Zr6FeIn5 (Immm)

This crystal was built from Zr6FeZn5 (Immm) by replacing Zn by Cd, then replacing Cd by In.

Our DFT code relaxed the cell in PBEsol, with our DFT code's soft PAW datasets, plane waves to 420 eV, Gaussian smearing of 0.1 eV. That geometry also served for the hybrid HSE06 (our DFT code). A copy was also relaxed with the machine-learned potential PET-OMat-S.

Computing times, on virtual CPUs of a shared AMD EPYC server
Method | k-points | One run
PBEsol (our DFT code) | 7×7×7 | 90 s on 2 CPUs
r2SCAN (our DFT code) | 7×7×7 | 92 s on 2 CPUs
HSE06 (our DFT code) | 7×7×7 | 2 min on 16 CPUs
PET-OMat-S | n/a | under 1 s on 1 CPU
One run is the wall time to compute the 12-atom cell from scratch, at fixed geometry with those k-points, plus any analysis of its bands, orbitals and charges, which differs between methods.

The cell's proportions changed by 34% as it relaxed. HSE06 tends to make a metal's bands too wide and its moments too large, so a GGA is often nearer to measurement. Bulk Zr6FeIn5 was computed with parallel spins. At its relaxed geometry under PBEsol, the lower of two antiparallel starts ends within 15 meV per magnetic atom, so the true order is left open.

Property | Method and value
Formation energy (eV/atom) | PBEsol gives −0.296, PET-OMat-S gives −0.237
Spin moment per atom (μB) | PBEsol gives 0.12, HSE06 gives 0.20
Volume per atom (Å³) | PBEsol gives 20.38, PET-OMat-S gives 21.32
Bulk modulus (GPa) | PBEsol gives 106, PET-OMat-S gives 88

It has no band gap in PBEsol, and the states at the Fermi level are mainly Zr d. It has none in HSE06 either. r2SCAN-L in the program VASP has no result, as it failed a test of convergence. OFR2 in the program VASP has no result, as it failed a test of convergence.

At 0 K, PET-OMat-S finds no imaginary vibration in a supercell of 24 atoms.

The crystal is orthorhombic, Immm (No. 71), with a = 4.346 Å, b = 8.488 Å, c = 13.256 Å. Its sites are Fe 2b (1/2, 0, 0); In 2c (0, 0, 1/2), 4i (0, 0, 0.1711), 4j (0, 1/2, 0.1591); Zr 4g (0, 0.221, 0), 8l (0, 0.262, 0.3363).